Relaxed structures: MgZnO2

One point defect at a time was put into strained MgZnO2: Mg vacancy; Zn vacancy; Mg interstitial. The perfect cell has 36 atoms. Its lattice was held, and the atoms relaxed.

MgZnO2 (P3m1), under +2% of biaxial strain in the (0001) plane, relaxed in PBEsol:
{"group": "P3m1", "cell": {"a": 3.333, "c": 4.984}, "sites": [["Mg", "1a", 0, 0, 0.4868], ["O", "1a", 0, 0, 0.8889], ["O", "1c", "2/3", "1/3", 0.3918], ["Zn", "1c", "2/3", "1/3", 0.9931]]}

A neutral Mg vacancy in MgZnO2 (P3m1), under +2% of biaxial strain in the (0001) plane, 36-atom cell, spin-polarized, relaxed in PBEsol:
{"group": "R3m", "cell": {"a": 9.998, "c": 14.951}, "sites": [["Mg", "3a", 0, 0, 0.4837], ["Mg", "3a", 0, 0, 0.8256], ["Mg", "18c", 0.0018, 0.3301, 0.8297], ["O", "3a", 0, 0, 0.3256], ["O", "3a", 0, 0, 0.6229], ["O", "3a", 0, 0, 0.9594], ["O", "9b", 0.0865, 0.5433, 0.7941], ["O", "9b", 0.1039, 0.552, 0.1319], ["O", "9b", 0.1098, 0.2197, 0.794], ["O", "18c", 0.001, 0.332, 0.9635], ["Zn", "9b", 0.108, 0.2161, 0.0025], ["Zn", "9b", 0.1093, 0.5546, 0.9977], ["Zn", "9b", 0.11, 0.22, 0.661]]}

A neutral Zn vacancy in MgZnO2 (P3m1), under +2% of biaxial strain in the (0001) plane, 36-atom cell, spin-polarized, relaxed in PBEsol:
{"group": "R3m", "cell": {"a": 9.998, "c": 14.951}, "sites": [["Mg", "9b", 0.2202, 0.1101, 0.9446], ["Mg", "9b", 0.2202, 0.4404, 0.9392], ["Mg", "9b", 0.2203, 0.1101, 0.6005], ["O", "3a", 0, 0, 0.2795], ["O", "3a", 0, 0, 0.5622], ["O", "3a", 0, 0, 0.9075], ["O", "9b", 0.21, 0.4199, 0.742], ["O", "9b", 0.2179, 0.4359, 0.0766], ["O", "9b", 0.2199, 0.11, 0.7367], ["O", "18c", 0.0027, 0.3344, 0.5749], ["Zn", "3a", 0, 0, 0.4249], ["Zn", "3a", 0, 0, 0.7757], ["Zn", "18c", 0.0038, 0.3361, 0.4425]]}

A neutral Mg interstitial in MgZnO2 (P3m1), under +2% of biaxial strain in the (0001) plane, 36-atom cell, relaxed in PBEsol:
37
Lattice="4.9989 -2.8861 4.9838 4.9989 2.8861 -4.9838 0 5.7722 4.9838" pbc="T T T"
Mg 4.982 2.913 -2.568
O 6.622 0.786 -0.798
O 5.057 3.274 -0.646
Zn 6.784 4.249 -0.293
Zn 8.422 0.967 -0.14
Zn 4.865 6.803 -0.085
Zn 1.66 0.971 -0.043
Zn 3.355 3.895 -0.013
Mg 6.089 2.092 0.491
O 6.573 3.741 1.763
O 1.657 1.014 1.942
O 5.075 1.036 1.85
O 8.244 0.986 1.864
O 4.93 6.77 1.865
O 3.325 3.879 1.956
Mg 1.631 2.959 2.316
Mg 3.323 0.033 2.366
Mg 8.273 2.886 2.446
Mg 3.328 5.79 2.447
Mg 6.59 5.809 2.376
Mg 6.672 -0.054 2.502
Mg 4.897 2.965 2.653
O 1.599 3.171 4.304
O 3.257 0.078 4.382
O 8.221 2.92 4.415
O 3.26 5.798 4.422
O 6.68 0.017 4.482
O 4.84 2.672 4.549
Zn 5.111 5.565 4.931
Zn 4.957 0.817 4.994
Zn 6.569 3.736 5.016
Zn 3.285 3.858 4.966
O 3.295 3.851 6.924
O 4.915 0.935 6.965
O 6.655 3.805 7.023
Mg 4.956 2.871 7.342
O 5.003 2.931 9.348
